Computed properties of TiNb2Si6 (C222)

TiNb2Si6 was built from TiTa2Si6 (C222; itself made from TaSi2 by substitution) by replacing Ta by Nb.

Quantum ESPRESSO relaxed the cell in PBEsol, with PseudoDojo 0.4.1 norm-conserving PBEsol pseudopotentials, cutoffs of 80 Ry for the orbitals and 320 Ry for the density, and Gaussian smearing of 0.1 eV. A copy was also relaxed with the machine-learned potential PET-OMat-S.

Computing times, on virtual CPUs of a shared server
Method | k-points | One run
PBEsol (Quantum ESPRESSO) | 8×8×5 | 2.7 min on 8 CPUs
r2SCAN (GPAW) | 8×8×5 | not given
PET-OMat-S | n/a | under 1 s on 1 CPU
One run is the wall time to compute the 9-atom cell from scratch, at fixed geometry with those k-points, plus any analysis of its bands, orbitals and charges, which differs between methods.

The density of states is a broadened average over interpolated bands, and can be 20% or more from the value at the Fermi level itself.

The crystal is orthorhombic (C222). Its primitive cell in POSCAR format:
TiNb2Si6
1.0
2.3671 0 4.1135
2.3671 0 -4.1135
0 6.5604 0
Si Ti Nb
6 1 2
Direct
0.3254 0.1646 0.669
0.1646 0.3254 0.331
0.157 0.843 0
0.6746 0.8354 0.669
0.8354 0.6746 0.331
0.843 0.157 0
0.5 0.5 0
0.5 0 0.3333
0 0.5 0.6667

Property | Method and value
Formation energy (eV/atom) | PBEsol gives −0.676, PET-OMat-S gives −0.539
Volume per atom (Å³) | PBEsol gives 14.20, PET-OMat-S gives 14.60
Bulk modulus (GPa) | PET-OMat-S gives 161
Density of states at E_F (states/eV per atom) | PBEsol gives 0.25

It has no band gap in PBEsol, and the states at the Fermi level are mainly Nb d and Ti d.

At 0 K, PET-OMat-S finds no imaginary vibration in a supercell of 72 atoms.